Relaxed structures from a DFT study of Sb on Al's site in Al2O3 (R-3c)

They can include metastable forms and reference structures, such as a clean host or a free molecule. Learned potentials proposed many of the starting structures, and made any amorphous part.

A periodic cell (Al75O114Sb, charge -1, atomic moments summing to 0.6 μB), relaxed in r2SCAN:
190
Lattice="7.1392 9.6176 4.3319 11.8987 -1.3739 -4.3319 -4.7595 10.9915 -4.3319" pbc="T T T"
O 8.08 7.773 -7.595
O 5.072 9.724 -7.595
O 8.266 11.355 -7.595
Sb 7.139 9.617 -7.346
Al 7.149 6.844 -6.203
Al 4.733 10.995 -6.203
Al 9.536 11.012 -6.203
O 8.797 4.218 -5.404
O 6.208 5.466 -5.41
O 10.984 5.497 -5.422
O 4.02 6.749 -5.412
O 8.812 6.731 -5.389
O 1.649 8.348 -5.422
O 11.184 8.35 -5.412
O 3.803 9.612 -5.389
O 1.635 10.882 -5.404
O 11.2 10.886 -5.41
O 4.011 12.499 -5.41
O 8.803 12.509 -5.389
O 6.215 13.753 -5.413
O 10.986 13.752 -5.404
O 8.785 15.007 -5.422
O 6.395 8.214 -5.282
O 8.727 9.674 -5.282
O 6.296 10.963 -5.282
Al 7.144 4.119 -4.569
Al 11.906 4.16 -4.576
Al 0.03 8.218 -4.576
Al 2.376 12.363 -4.569
Al 11.899 12.37 -4.569
Al 9.482 16.474 -4.576
Al 4.757 8.23 -4.548
Al 9.533 8.247 -4.548
Al 7.129 12.375 -4.548
Al 7.14 9.617 -4.225
Al 11.891 1.477 -4.131
Al 4.76 5.491 -4.087
Al 9.517 5.498 -4.09
Al -2.286 9.573 -4.131
Al 2.383 9.618 -4.089
Al 11.903 9.62 -4.087
Al 4.755 13.741 -4.087
Al 9.518 13.736 -4.09
Al 11.813 17.802 -4.131
O 12.633 2.925 -3.263
O 3.107 5.383 -3.253
O 12.628 5.409 -3.257
O 0.751 6.968 -3.257
O -1.403 8.206 -3.263
O 12.822 8.242 -3.253
O 5.489 15.226 -3.253
O 8.04 16.475 -3.256
O 10.188 17.721 -3.263
O 7.958 0.076 -3.23
O 10.25 1.251 -3.249
O 7.865 2.873 -3.25
O 5.682 4.118 -3.247
O 10.437 4.126 -3.25
O 7.864 5.39 -3.246
O 5.46 6.947 -3.197
O 10.254 6.976 -3.243
O 3.294 8.241 -3.243
O 8.075 8.249 -3.233
O 0.735 9.507 -3.25
O 5.487 9.491 -3.233
O 10.292 9.498 -3.197
O -1.661 11.106 -3.249
O 3.116 11.104 -3.246
O 7.856 11.112 -3.233
O 12.631 11.105 -3.247
O 0.935 12.361 -3.25
O 5.666 12.407 -3.197
O 10.438 12.359 -3.246
O 3.105 13.629 -3.247
O 7.87 13.635 -3.243
O 12.617 13.618 -3.25
O -1.533 13.68 -3.231
O 14.993 15.097 -3.231
O 10.246 15.219 -3.25
O 12.829 16.494 -3.249
Al 9.518 2.747 -2.403
Al 14.289 2.747 -2.413
Al 4.755 2.758 -2.406
Al -2.385 6.861 -2.413
Al 2.389 6.872 -2.407
Al 7.138 6.888 -2.413
Al 11.892 6.876 -2.407
Al 0 10.993 -2.403
Al 4.777 10.983 -2.413
Al 9.504 10.981 -2.413
Al 14.272 10.982 -2.406
Al 2.391 15.112 -2.406
Al 7.138 15.104 -2.407
Al 11.9 15.112 -2.403
Al 9.515 19.244 -2.413
Al 4.761 0.003 -1.933
Al 2.39 4.141 -1.945
Al 7.142 4.134 -1.926
Al 11.896 4.128 -1.931
Al 0.007 8.242 -1.931
Al 4.769 8.247 -1.923
Al 14.257 8.242 -1.945
Al 9.511 8.25 -1.923
Al 2.389 12.357 -1.926
Al 7.138 12.355 -1.923
Al 11.887 12.361 -1.926
Al 16.654 12.365 -1.933
Al 0.002 16.484 -1.933
Al 4.772 16.469 -1.945
Al 9.514 16.481 -1.931
O 4.051 1.497 -1.088
O 1.468 2.783 -1.134
O 6.225 2.754 -1.082
O -0.727 4.043 -1.091
O 4.042 4.025 -1.096
O 8.789 4.017 -1.084
O 1.657 5.618 -1.09
O 6.417 5.61 -1.076
O 11.168 5.607 -1.09
O 15.9 5.592 -1.091
O 3.836 6.875 -1.076
O 8.599 6.872 -1.077
O 13.344 6.869 -1.09
O 1.652 8.134 -1.09
O 6.412 8.132 -1.065
O 11.166 8.127 -1.076
O 15.894 8.123 -1.134
O 4.033 9.726 -1.076
O 8.789 9.73 -1.065
O 13.532 9.731 -1.096
O 1.465 10.989 -1.084
O 6.217 10.989 -1.065
O 10.972 10.995 -1.076
O 15.716 11.003 -1.088
O 4.03 12.247 -1.076
O 8.787 12.254 -1.076
O 13.54 12.257 -1.082
O 1.653 13.84 -1.082
O 6.416 13.85 -1.076
O 11.164 13.846 -1.084
O 3.845 15.096 -1.096
O 8.599 15.111 -1.09
O 1.652 16.352 -1.088
O 6.417 16.365 -1.09
O 4.056 17.946 -1.134
O 6.245 19.217 -1.091
Al 2.431 1.445 -0.244
Al 4.764 5.505 -0.246
Al 9.52 5.498 -0.249
Al 2.382 9.615 -0.249
Al 7.139 9.617 -0.221
Al 11.889 9.616 -0.246
Al 16.571 9.626 -0.244
Al 4.766 13.731 -0.246
Al 9.516 13.738 -0.249
Al 2.416 17.781 -0.244
Al 4.808 2.769 0.242
Al 2.382 6.871 0.235
Al 7.141 6.87 0.241
Al 11.896 6.87 0.235
Al 4.759 10.989 0.241
Al 9.518 10.993 0.241
Al 14.236 11.022 0.242
Al 2.374 15.061 0.242
Al 7.14 15.11 0.235
O 5.513 4.251 1.078
O 3.307 5.501 1.08
O 8.066 5.491 1.076
O 5.486 6.761 1.084
O 10.255 6.754 1.068
O 3.103 8.35 1.068
O 7.864 8.354 1.097
O 12.62 8.356 1.08
O 5.684 9.622 1.097
O 10.439 9.614 1.084
O 3.103 10.878 1.076
O 7.871 10.876 1.097
O 12.599 10.892 1.078
O 5.493 12.477 1.084
O 10.25 12.482 1.076
O 3.305 13.708 1.078
O 8.061 13.747 1.068
O 5.491 14.994 1.08
Al 4.75 8.249 1.907
Al 9.519 8.232 1.907
Al 7.15 12.371 1.907
Al 7.139 9.617 2.464
O 6.201 8.196 3.251
O 8.839 9.516 3.251
O 6.378 11.141 3.251

A periodic cell (Al75O114Sb, charge +1, atomic moments summing to 0.9 μB), relaxed in r2SCAN:
190
Lattice="7.1392 9.6176 4.3319 11.8987 -1.3739 -4.3319 -4.7595 10.9915 -4.3319" pbc="T T T"
O 8.004 7.918 -7.583
O 5.234 9.718 -7.583
O 8.178 11.217 -7.583
Sb 7.138 9.618 -6.878
Al 7.156 6.762 -6.241
Al 4.658 11.03 -6.241
Al 9.602 11.06 -6.241
O 8.792 4.228 -5.408
O 6.209 5.467 -5.401
O 10.977 5.499 -5.418
O 8.796 6.745 -5.399
O 4.032 6.757 -5.416
O 6.429 8.302 -5.381
O 1.653 8.352 -5.418
O 11.169 8.357 -5.416
O 3.822 9.619 -5.399
O 8.632 9.66 -5.381
O 1.645 10.88 -5.408
O 6.355 10.89 -5.38
O 11.197 10.888 -5.401
O 4.009 12.498 -5.401
O 8.798 12.489 -5.398
O 6.215 13.738 -5.416
O 10.979 13.744 -5.408
O 8.785 15.001 -5.418
Al 7.143 4.108 -4.558
Al 11.904 4.147 -4.577
Al 0.019 8.225 -4.577
Al 4.733 8.235 -4.551
Al 9.539 8.225 -4.551
Al 2.365 12.369 -4.558
Al 7.144 12.393 -4.551
Al 11.908 12.376 -4.558
Al 9.493 16.48 -4.577
Al 11.877 1.451 -4.129
Al 4.757 5.487 -4.084
Al 9.517 5.489 -4.085
Al -2.303 9.596 -4.129
Al 2.374 9.622 -4.085
Al 11.906 9.62 -4.084
Al 4.753 13.745 -4.084
Al 9.525 13.741 -4.085
Al 11.841 17.805 -4.129
Al 7.138 9.618 -4.014
O 12.628 2.893 -3.256
O 12.625 5.395 -3.253
O 0.738 6.977 -3.253
O -1.43 8.225 -3.255
O 8.052 16.481 -3.253
O 10.217 17.734 -3.256
O 8.005 0.031 -3.239
O 10.242 1.248 -3.237
O 7.865 2.859 -3.245
O 5.682 4.12 -3.242
O 10.441 4.121 -3.25
O 3.108 5.387 -3.249
O 7.866 5.384 -3.244
O 5.487 6.979 -3.247
O 10.246 6.979 -3.245
O 3.3 8.245 -3.245
O 8.065 8.242 -3.241
O 12.818 8.243 -3.249
O 0.728 9.506 -3.25
O 5.484 9.503 -3.241
O 10.25 9.506 -3.247
O -1.662 11.115 -3.237
O 3.108 11.104 -3.244
O 7.867 11.108 -3.241
O 12.628 11.105 -3.242
O 0.923 12.367 -3.245
O 5.68 12.368 -3.247
O 10.442 12.365 -3.244
O 3.106 13.628 -3.242
O 7.87 13.628 -3.245
O 12.628 13.626 -3.245
O -1.597 13.661 -3.239
O 5.49 15.223 -3.249
O 10.247 15.225 -3.25
O 15.008 15.161 -3.239
O 12.836 16.49 -3.237
Al 4.755 2.755 -2.404
Al 9.516 2.758 -2.403
Al 14.281 2.77 -2.409
Al -2.363 6.856 -2.41
Al 2.381 6.871 -2.405
Al 7.136 6.864 -2.397
Al 11.896 6.871 -2.405
Al 0.01 10.988 -2.403
Al 4.755 10.996 -2.397
Al 9.524 10.993 -2.397
Al 14.274 10.985 -2.404
Al 2.387 15.114 -2.405
Al 7.139 15.111 -2.405
Al 11.89 15.106 -2.403
Al 9.498 19.227 -2.41
Al 4.762 0.004 -1.93
Al 2.385 4.134 -1.934
Al 7.138 4.124 -1.918
Al 11.894 4.128 -1.927
Al 0.007 8.244 -1.927
Al 4.759 8.241 -1.913
Al 9.52 8.245 -1.913
Al 14.264 8.242 -1.935
Al 2.382 12.365 -1.918
Al 7.136 12.366 -1.913
Al 11.897 12.363 -1.918
Al 16.652 12.365 -1.93
Al 0.002 16.483 -1.93
Al 4.767 16.476 -1.935
Al 9.515 16.481 -1.927
O 4.04 1.49 -1.083
O 1.46 2.768 -1.106
O 6.217 2.751 -1.078
O -0.732 4.024 -1.086
O 4.032 4.017 -1.085
O 8.79 4.014 -1.082
O 1.653 5.614 -1.087
O 6.409 5.611 -1.079
O 11.165 5.607 -1.086
O 15.918 5.598 -1.086
O 3.839 6.871 -1.081
O 8.595 6.874 -1.079
O 13.348 6.868 -1.087
O 1.653 8.136 -1.086
O 6.411 8.135 -1.078
O 11.167 8.133 -1.081
O 15.91 8.125 -1.106
O 4.034 9.728 -1.079
O 8.786 9.729 -1.078
O 13.542 9.728 -1.085
O 1.46 10.989 -1.082
O 6.219 10.988 -1.078
O 10.973 10.989 -1.079
O 15.727 10.997 -1.083
O 4.033 12.253 -1.079
O 8.786 12.251 -1.079
O 13.546 12.253 -1.078
O 1.653 13.848 -1.078
O 6.41 13.848 -1.081
O 11.166 13.849 -1.082
O 3.841 15.108 -1.085
O 8.599 15.109 -1.086
O 1.649 16.365 -1.083
O 6.414 16.37 -1.087
O 4.046 17.96 -1.106
O 6.23 19.231 -1.086
Al 2.409 1.412 -0.261
Al 16.61 9.624 -0.261
Al 2.397 17.816 -0.261
Al 4.759 5.5 -0.241
Al 9.517 5.497 -0.243
Al 2.381 9.618 -0.243
Al 7.139 9.617 -0.233
Al 11.894 9.616 -0.241
Al 4.762 13.737 -0.241
Al 9.518 13.737 -0.243
Al 4.784 2.766 0.241
Al 2.378 6.873 0.237
Al 7.141 6.869 0.246
Al 11.895 6.867 0.237
Al 4.757 10.989 0.246
Al 9.517 10.994 0.246
Al 14.249 11.004 0.241
Al 2.382 15.082 0.241
Al 7.142 15.112 0.237
O 5.501 4.245 1.084
O 3.305 5.506 1.082
O 8.063 5.494 1.083
O 5.493 6.766 1.092
O 10.25 6.755 1.075
O 3.104 8.354 1.075
O 7.865 8.356 1.096
O 12.617 8.354 1.082
O 5.684 9.619 1.096
O 10.431 9.618 1.093
O 3.106 10.879 1.083
O 7.867 10.877 1.096
O 12.61 10.885 1.084
O 5.492 12.469 1.092
O 10.247 12.479 1.083
O 3.305 13.722 1.084
O 8.062 13.744 1.075
O 5.494 14.993 1.082
Al 4.75 8.249 1.913
Al 9.518 8.233 1.913
Al 7.148 12.37 1.913
Al 7.138 9.617 2.415
O 6.225 8.247 3.292
O 8.782 9.511 3.292
O 6.409 11.094 3.292

A periodic cell (Al75O114Sb, charge -3, atomic moments summing to 0.6 μB), relaxed in r2SCAN:
190
Lattice="7.1392 9.6176 4.3319 11.8987 -1.3739 -4.3319 -4.7595 10.9915 -4.3319" pbc="T T T"
O 5.096 9.697 -7.671
O 8.319 11.376 -7.626
Sb 7.232 9.171 -7.443
O 8.829 8.026 -6.732
Al 4.831 10.942 -6.252
Al 7.191 6.853 -6.182
Al 9.484 11.03 -6.247
O 8.799 4.142 -5.399
O 6.197 5.463 -5.418
O 11.004 5.473 -5.418
O 4.001 6.748 -5.404
O 11.184 8.345 -5.435
O 1.652 8.356 -5.428
O 3.821 9.604 -5.413
O 1.643 10.886 -5.413
O 11.195 10.9 -5.428
O 4.026 12.476 -5.422
O 8.796 12.547 -5.395
O 6.21 13.749 -5.406
O 10.986 13.777 -5.397
O 8.768 15.018 -5.429
O 6.302 10.96 -5.251
O 8.746 6.501 -5.208
O 6.409 8.184 -5.198
O 8.725 9.85 -5.147
Al 9.405 8.218 -4.902
Al 7.151 4.117 -4.571
Al 11.911 4.125 -4.578
Al 0.036 8.223 -4.587
Al 2.396 12.364 -4.582
Al 7.129 12.369 -4.551
Al 11.895 12.375 -4.582
Al 9.452 16.479 -4.584
Al 4.755 8.227 -4.547
Al 7.14 9.648 -4.221
Al 11.762 17.801 -4.16
Al 11.903 1.403 -4.092
Al 4.765 5.489 -4.096
Al 2.391 9.626 -4.104
Al 11.849 9.617 -4.096
Al 9.501 13.743 -4.1
Al 4.758 13.751 -4.088
Al 9.532 5.467 -3.994
Al -2.275 9.575 -4.011
O 7.96 0.06 -3.255
O 10.246 1.237 -3.253
O 12.623 2.924 -3.267
O 5.676 4.109 -3.257
O 3.113 5.38 -3.259
O 12.622 5.403 -3.256
O 0.791 6.955 -3.269
O -1.325 8.118 -3.3
O 3.296 8.248 -3.251
O 8.077 8.243 -3.264
O 12.809 8.248 -3.27
O 0.753 9.512 -3.255
O 3.121 11.113 -3.255
O 12.624 11.11 -3.263
O -1.568 11.184 -3.308
O 0.963 12.382 -3.26
O 10.431 12.372 -3.252
O 12.638 16.398 -3.345
O 8.013 16.491 -3.259
O 10.15 17.725 -3.278
O 7.86 2.852 -3.246
O 10.436 4.094 -3.229
O 7.851 5.345 -3.192
O 5.448 6.934 -3.18
O 10.272 6.95 -3.222
O 5.475 9.496 -3.222
O 10.315 9.53 -3.161
O 7.829 11.151 -3.192
O 5.652 12.428 -3.188
O 3.113 13.65 -3.245
O 12.62 13.616 -3.248
O -1.494 13.734 -3.234
O 7.852 13.655 -3.246
O 5.471 15.243 -3.243
O 10.19 15.214 -3.242
O 15.004 15.232 -3.213
Al 9.507 2.708 -2.394
Al 14.282 2.747 -2.427
Al 4.754 2.756 -2.416
Al -2.376 6.851 -2.357
Al 2.402 6.87 -2.413
Al 7.145 6.894 -2.427
Al 11.883 6.877 -2.409
Al 0.014 11.022 -2.417
Al 4.775 10.996 -2.424
Al 9.495 10.982 -2.433
Al 14.261 10.997 -2.422
Al 2.387 15.137 -2.399
Al 7.12 15.119 -2.41
Al 11.859 15.098 -2.411
Al 9.522 19.256 -2.425
Al 2.396 4.141 -1.953
Al 9.523 8.256 -2.028
Al 14.224 8.257 -1.963
Al 4.758 0.01 -1.933
Al 7.14 4.134 -1.92
Al 11.886 4.123 -1.929
Al 0.02 8.227 -1.948
Al 4.766 8.258 -1.929
Al 16.658 12.338 -1.929
Al 2.385 12.382 -1.932
Al 7.13 12.373 -1.923
Al 11.884 12.358 -1.937
Al -0.01 16.506 -1.933
Al 4.758 16.512 -1.92
Al 9.502 16.487 -1.94
O 1.477 2.792 -1.166
O 15.844 8.139 -1.172
O 4.064 1.522 -1.109
O 6.236 2.76 -1.083
O -0.726 4.008 -1.084
O 4.053 4.041 -1.111
O 8.785 4.011 -1.07
O 1.662 5.616 -1.095
O 6.413 5.614 -1.069
O 11.157 5.6 -1.074
O 15.839 5.607 -1.136
O 3.829 6.886 -1.084
O 8.594 6.882 -1.089
O 13.322 6.877 -1.102
O 1.651 8.136 -1.101
O 6.408 8.143 -1.079
O 11.157 8.127 -1.076
O 4.015 9.741 -1.09
O 8.784 9.734 -1.086
O 13.509 9.739 -1.113
O 1.459 11.004 -1.1
O 6.198 11.008 -1.076
O 10.97 11.015 -1.068
O 15.712 10.979 -1.103
O 4.02 12.269 -1.077
O 8.781 12.27 -1.078
O 13.537 12.256 -1.087
O 11.155 13.845 -1.094
O 1.654 13.871 -1.088
O 6.403 13.861 -1.072
O 3.838 15.134 -1.075
O 8.589 15.116 -1.094
O 1.652 16.393 -1.091
O 6.419 16.369 -1.1
O 4.045 17.988 -1.061
O 6.242 19.231 -1.077
Al 2.428 1.452 -0.251
Al 2.362 9.63 -0.264
Al 7.137 9.633 -0.255
Al 11.873 9.621 -0.253
Al 16.579 9.595 -0.256
Al 9.509 13.744 -0.253
Al 4.761 5.517 -0.248
Al 9.507 5.512 -0.241
Al 4.752 13.752 -0.238
Al 2.317 17.908 -0.232
Al 4.82 2.783 0.235
Al 2.367 6.875 0.228
Al 7.136 6.886 0.227
Al 11.871 6.888 0.234
Al 4.746 11.005 0.224
Al 9.513 10.996 0.222
Al 14.242 11.012 0.231
Al 7.135 15.12 0.235
Al 2.372 15.141 0.25
O 3.079 8.366 1.038
O 5.665 9.641 1.05
O 5.52 4.272 1.076
O 3.299 5.51 1.067
O 8.059 5.52 1.089
O 5.467 6.775 1.057
O 10.234 6.777 1.091
O 7.858 8.365 1.085
O 12.615 8.363 1.081
O 10.445 9.623 1.07
O 3.085 10.898 1.053
O 7.852 10.894 1.057
O 12.607 10.894 1.072
O 5.486 12.478 1.087
O 10.248 12.488 1.064
O 3.292 13.744 1.07
O 8.055 13.756 1.06
O 5.487 14.992 1.088
Al 4.718 8.273 1.87
Al 7.158 12.375 1.92
Al 9.51 8.271 1.951
Al 7.134 9.622 2.401
O 6.103 8.236 3.135
O 8.851 9.589 3.156
O 6.396 11.1 3.257

A periodic cell (Al31O48Sb, charge +2), relaxed in HSE06:
80
Lattice="-4.7595 -8.2436 0 -9.5189 0 0 -4.7595 -2.7479 -8.6638" pbc="T T T"
Al -9.549 -8.186 -8.469
Al -7.172 -4.181 -8.471
Al -11.832 -4.123 -8.469
Al -14.276 -8.246 -8.428
O -13.361 -9.626 -7.586
O -8.583 -9.549 -7.596
O -11.173 -8.381 -7.574
O -15.928 -8.346 -7.585
O -13.538 -6.762 -7.586
O -8.792 -6.752 -7.593
O -10.968 -5.495 -7.593
O -6.191 -5.489 -7.576
O -13.494 -4.278 -7.594
O -8.79 -4.241 -7.591
O -6.474 -2.661 -7.595
O -11.186 -2.62 -7.576
Al -11.873 -6.861 -6.746
Al -7.156 -6.856 -6.746
Al -9.521 -2.773 -6.746
Sb -4.752 -2.747 -6.732
Al -9.518 -5.498 -6.259
Al -16.55 -9.553 -6.246
Al -12.01 -9.559 -6.244
Al -14.27 -5.624 -6.245
O -14.969 -9.73 -5.405
O -10.296 -9.732 -5.397
O -12.646 -8.103 -5.405
O -7.87 -8.14 -5.421
O -15.215 -6.904 -5.406
O -10.442 -6.872 -5.421
O -12.627 -5.604 -5.42
O -7.864 -5.613 -5.422
O -5.463 -4.056 -5.401
O -10.242 -4.01 -5.421
O -8.052 -2.752 -5.421
O -12.791 -2.708 -5.395
Al -9.505 -8.204 -4.556
Al -11.864 -4.154 -4.556
Al -7.177 -4.136 -4.556
Al -14.276 -8.245 -4.538
Al -11.898 -6.874 -4.085
Al -7.132 -6.87 -4.085
Al -9.519 -2.745 -4.085
Al -4.757 -2.748 -3.934
O -10.968 -8.25 -3.258
O -8.782 -6.983 -3.252
O -11.17 -5.388 -3.251
O -6.407 -5.376 -3.258
O -8.597 -4.118 -3.252
O -11.175 -2.864 -3.257
O -6.212 -8.244 -3.241
O -13.547 -6.984 -3.241
O -3.826 -4.131 -3.247
O -6.419 -2.862 -3.247
O -8.79 -1.26 -3.241
O -4.024 -1.251 -3.245
Al -9.516 -5.498 -2.422
Al -4.759 -5.511 -2.418
Al -7.147 -1.366 -2.418
Al -2.364 -1.371 -2.417
Al -14.276 -8.244 -1.921
Al -9.51 -8.24 -1.921
Al -11.895 -4.133 -1.921
Al -7.145 -4.119 -1.922
O -12.626 -8.351 -1.066
O -7.861 -8.364 -1.085
O -10.231 -6.758 -1.091
O -5.491 -6.764 -1.065
O -12.827 -5.499 -1.084
O -8.069 -5.485 -1.09
O -10.248 -4.25 -1.09
O -5.49 -4.23 -1.097
O -7.863 -2.631 -1.085
O -3.111 -2.646 -1.097
O -10.433 -1.377 -1.065
O -5.673 -1.376 -1.095
Al -11.865 -6.858 -0.285
Al -7.165 -6.85 -0.285
Al -9.521 -2.783 -0.285
Al -4.757 -2.75 -0.245

A periodic cell (Al31O48Sb, charge +1, net moment 1 μB), relaxed in HSE06:
80
Lattice="-4.7595 -8.2436 0 -9.5189 0 0 -4.7595 -2.7479 -8.6638" pbc="T T T"
Al -9.538 -8.174 -8.462
Al -7.188 -4.177 -8.462
Al -11.824 -4.14 -8.462
Al -14.276 -8.244 -8.428
O -13.402 -9.602 -7.574
O -8.482 -9.398 -7.587
O -11.169 -8.381 -7.571
O -15.889 -8.321 -7.572
O -13.536 -6.809 -7.574
O -8.78 -6.731 -7.596
O -10.955 -5.517 -7.596
O -6.191 -5.485 -7.572
O -13.412 -4.441 -7.585
O -8.815 -4.241 -7.596
O -6.655 -2.65 -7.587
O -11.189 -2.622 -7.572
Sb -4.758 -2.747 -6.877
Al -11.877 -6.874 -6.743
Al -7.144 -6.852 -6.744
Al -9.528 -2.764 -6.744
Al -9.517 -5.498 -6.262
Al -11.997 -9.586 -6.241
Al -16.576 -9.549 -6.241
Al -14.256 -5.602 -6.241
O -14.984 -9.729 -5.395
O -10.3 -9.723 -5.387
O -12.637 -8.119 -5.395
O -7.858 -8.12 -5.402
O -15.206 -6.891 -5.394
O -10.437 -6.877 -5.421
O -12.616 -5.623 -5.401
O -7.862 -5.605 -5.421
O -5.465 -4.064 -5.389
O -10.251 -4.012 -5.422
O -8.075 -2.751 -5.401
O -12.785 -2.706 -5.388
Al -9.509 -8.221 -4.565
Al -11.878 -4.141 -4.565
Al -7.159 -4.13 -4.566
Al -14.275 -8.245 -4.541
Al -11.897 -6.871 -4.083
Al -7.138 -6.87 -4.083
Al -9.517 -2.749 -4.083
Al -4.758 -2.749 -4.034
O -8.792 -6.979 -3.253
O -11.163 -5.382 -3.254
O -8.594 -4.128 -3.255
O -3.826 -4.119 -3.257
O -6.409 -2.868 -3.256
O -4.036 -1.257 -3.257
O -10.979 -8.247 -3.244
O -6.209 -8.241 -3.234
O -13.547 -6.988 -3.233
O -6.405 -5.387 -3.244
O -11.166 -2.856 -3.243
O -8.794 -1.259 -3.233
Al -9.516 -5.497 -2.415
Al -4.745 -5.5 -2.42
Al -7.146 -1.383 -2.419
Al -2.38 -1.363 -2.42
Al -14.276 -8.245 -1.906
Al -9.524 -8.239 -1.935
Al -11.888 -4.121 -1.935
Al -7.139 -4.133 -1.935
O -7.881 -8.366 -1.11
O -10.243 -6.756 -1.092
O -12.818 -5.481 -1.11
O -8.064 -5.498 -1.091
O -10.243 -4.24 -1.091
O -5.484 -4.231 -1.098
O -7.851 -2.648 -1.111
O -3.111 -2.64 -1.099
O -5.676 -1.38 -1.098
O -12.635 -8.354 -1.039
O -5.484 -6.771 -1.041
O -10.432 -1.369 -1.04
Al -7.178 -6.869 -0.265
Al -11.873 -6.836 -0.265
Al -9.498 -2.787 -0.265
Al -4.757 -2.75 -0.247

A periodic cell (Al31O48Sb), relaxed in HSE06:
80
Lattice="-4.7595 -8.2436 0 -9.5189 0 0 -4.7595 -2.7479 -8.6638" pbc="T T T"
Al -9.521 -8.166 -8.452
Al -11.827 -4.158 -8.452
Al -7.202 -4.166 -8.453
Al -14.275 -8.245 -8.426
O -13.436 -9.583 -7.562
O -8.417 -9.291 -7.586
O -11.16 -8.384 -7.573
O -15.853 -8.3 -7.563
O -13.535 -6.849 -7.563
O -8.768 -6.71 -7.598
O -10.943 -5.539 -7.597
O -6.193 -5.478 -7.573
O -13.355 -4.554 -7.587
O -8.838 -4.24 -7.598
O -11.195 -2.627 -7.573
O -6.779 -2.646 -7.588
Sb -4.757 -2.747 -7.024
Al -11.887 -6.885 -6.742
Al -7.13 -6.857 -6.743
Al -9.532 -2.751 -6.742
Al -9.517 -5.497 -6.263
Al -16.599 -9.552 -6.235
Al -11.981 -9.603 -6.236
Al -14.248 -5.578 -6.235
O -14.993 -9.727 -5.385
O -10.316 -9.707 -5.369
O -12.635 -8.127 -5.385
O -7.854 -8.107 -5.386
O -15.2 -6.883 -5.385
O -10.434 -6.877 -5.421
O -12.607 -5.633 -5.386
O -7.862 -5.603 -5.421
O -5.472 -4.086 -5.369
O -10.254 -4.013 -5.421
O -8.088 -2.753 -5.387
O -12.761 -2.699 -5.368
Al -9.519 -8.237 -4.573
Al -11.888 -4.125 -4.572
Al -7.143 -4.13 -4.573
Al -14.276 -8.245 -4.543
Al -11.896 -6.869 -4.082
Al -7.139 -6.872 -4.082
Al -9.514 -2.751 -4.082
Al -4.757 -2.749 -4.117
O -8.799 -6.978 -3.257
O -11.158 -5.378 -3.257
O -8.593 -4.136 -3.257
O -3.824 -4.111 -3.262
O -6.403 -2.876 -3.262
O -4.045 -1.259 -3.262
O -10.991 -8.238 -3.226
O -6.21 -8.242 -3.226
O -13.547 -6.988 -3.226
O -6.408 -5.401 -3.227
O -11.151 -2.852 -3.227
O -8.793 -1.259 -3.226
Al -9.517 -5.498 -2.414
Al -4.737 -5.489 -2.422
Al -7.14 -1.397 -2.422
Al -2.394 -1.363 -2.422
Al -14.277 -8.244 -1.898
Al -9.535 -8.241 -1.945
Al -11.884 -4.109 -1.945
Al -7.131 -4.14 -1.945
O -7.895 -8.364 -1.134
O -10.249 -6.754 -1.093
O -12.809 -5.469 -1.134
O -8.063 -5.503 -1.094
O -10.238 -4.237 -1.094
O -5.48 -4.234 -1.095
O -7.847 -2.66 -1.134
O -3.111 -2.635 -1.094
O -5.681 -1.381 -1.094
O -12.639 -8.353 -1.024
O -5.484 -6.773 -1.025
O -10.43 -1.366 -1.026
Al -7.196 -6.881 -0.248
Al -11.876 -6.814 -0.248
Al -9.479 -2.796 -0.249
Al -4.757 -2.749 -0.248

A periodic cell (Al31O48Sb, charge -1, net moment 1 μB), relaxed in HSE06:
80
Lattice="-4.7595 -8.2436 0 -9.5189 0 0 -4.7595 -2.7479 -8.6638" pbc="T T T"
Al -9.516 -8.155 -8.461
Al -11.808 -4.167 -8.46
Al -7.207 -4.177 -8.461
Al -14.269 -8.247 -8.413
O -13.429 -9.58 -7.556
O -8.396 -9.262 -7.588
O -11.15 -8.387 -7.573
O -15.843 -8.305 -7.556
O -13.533 -6.854 -7.556
O -8.756 -6.71 -7.594
O -10.937 -5.547 -7.594
O -6.187 -5.477 -7.574
O -13.33 -4.582 -7.589
O -8.837 -4.24 -7.594
O -6.806 -2.653 -7.585
O -11.192 -2.632 -7.573
Sb -4.75 -2.75 -7.341
Al -11.89 -6.891 -6.73
Al -7.114 -6.865 -6.731
Al -9.525 -2.743 -6.73
Al -9.51 -5.5 -6.259
Al -16.633 -9.592 -6.199
Al -11.925 -9.623 -6.2
Al -14.252 -5.529 -6.201
O -14.983 -9.728 -5.384
O -12.631 -8.129 -5.384
O -7.851 -8.105 -5.38
O -15.193 -6.89 -5.384
O -10.427 -6.871 -5.415
O -12.595 -5.635 -5.381
O -7.864 -5.611 -5.415
O -10.238 -4.021 -5.416
O -8.085 -2.761 -5.379
O -10.353 -9.653 -5.29
O -5.492 -4.155 -5.29
O -12.682 -2.692 -5.285
Al -9.522 -8.242 -4.56
Al -11.877 -4.12 -4.56
Al -7.13 -4.14 -4.561
Al -14.269 -8.247 -4.535
Al -4.75 -2.752 -4.244
Al -11.892 -6.868 -4.078
Al -7.133 -6.878 -4.077
Al -9.504 -2.753 -4.077
O -3.813 -4.113 -3.253
O -6.397 -2.883 -3.254
O -4.04 -1.258 -3.253
O -10.983 -8.211 -3.199
O -6.203 -8.249 -3.226
O -13.543 -6.988 -3.225
O -8.791 -6.974 -3.249
O -11.146 -5.384 -3.249
O -6.426 -5.417 -3.199
O -8.591 -4.141 -3.249
O -11.119 -2.868 -3.197
O -8.782 -1.26 -3.226
Al -9.509 -5.5 -2.402
Al -4.739 -5.482 -2.437
Al -7.12 -1.397 -2.438
Al -2.391 -1.377 -2.437
Al -9.523 -8.251 -1.949
Al -14.269 -8.247 -1.861
Al -11.885 -4.113 -1.948
Al -7.122 -4.136 -1.948
O -12.582 -8.354 -1.065
O -7.885 -8.367 -1.131
O -10.229 -6.76 -1.084
O -5.503 -6.734 -1.068
O -12.804 -5.473 -1.133
O -8.061 -5.495 -1.083
O -10.239 -4.249 -1.084
O -5.474 -4.224 -1.09
O -7.841 -2.661 -1.134
O -3.115 -2.644 -1.09
O -10.445 -1.413 -1.067
O -5.664 -1.39 -1.089
Al -7.203 -6.875 -0.241
Al -11.853 -6.808 -0.242
Al -9.473 -2.815 -0.243
Al -4.751 -2.752 -0.243
